Relaxed structures: HfZrTa4

In HfZrTa4, one Hf atom in 4 was replaced by Na or V. All runs used one cell of 24 atoms, in which the atoms and the lattice relaxed.

HfZrTa4 (F-43m), relaxed in r2SCAN (VASP):
{"group": "F-43m", "cell": {"a": 7.834}, "sites": [["Hf", "4a", 0, 0, 0], ["Ta", "16e", 0.125, 0.125, 0.375], ["Zr", "4d", 0.25, 0.25, 0.75]]}

HfZrTa4 (F-43m), relaxed in PBEsol (VASP):
{"group": "F-43m", "cell": {"a": 7.766}, "sites": [["Hf", "4a", 0, 0, 0], ["Ta", "16e", 0.125, 0.125, 0.375], ["Zr", "4d", 0.25, 0.25, 0.75]]}

Na substituting for Hf in HfZrTa4 (F-43m), 1 in 4, relaxed in r2SCAN (VASP):
{"group": "P-43m", "cell": {"a": 7.897}, "sites": [["Hf", "3c", 0, 0.5, 0.5], ["Na", "1a", 0, 0, 0], ["Ta", "4e", 0.3758, 0.3758, 0.3758], ["Ta", "12i", 0.1337, 0.1337, 0.3923], ["Zr", "4e", 0.2525, 0.2525, 0.7475]]}

Na substituting for Hf in HfZrTa4 (F-43m), 1 in 4, relaxed in PBEsol (VASP):
{"group": "P-43m", "cell": {"a": 7.825}, "sites": [["Hf", "3c", 0, 0.5, 0.5], ["Na", "1a", 0, 0, 0], ["Ta", "4e", 0.3759, 0.3759, 0.3759], ["Ta", "12i", 0.1328, 0.1328, 0.3902], ["Zr", "4e", 0.2525, 0.2525, 0.7475]]}

V substituting for Hf in HfZrTa4 (F-43m), 1 in 4, spin-polarized, relaxed in r2SCAN (VASP):
{"group": "P-43m", "cell": {"a": 7.829}, "sites": [["Hf", "3c", 0, 0.5, 0.5], ["Ta", "4e", 0.3749, 0.3749, 0.3749], ["Ta", "12i", 0.1266, 0.1266, 0.3789], ["V", "1a", 0, 0, 0], ["Zr", "4e", 0.2504, 0.2504, 0.7496]]}

V substituting for Hf in HfZrTa4 (F-43m), 1 in 4, spin-polarized, relaxed in PBEsol (VASP):
{"group": "P-43m", "cell": {"a": 7.74}, "sites": [["Hf", "3c", 0, 0.5, 0.5], ["Ta", "4e", 0.3745, 0.3745, 0.3745], ["Ta", "12i", 0.1234, 0.1234, 0.3725], ["V", "1a", 0, 0, 0], ["Zr", "4e", 0.2488, 0.2488, 0.7512]]}
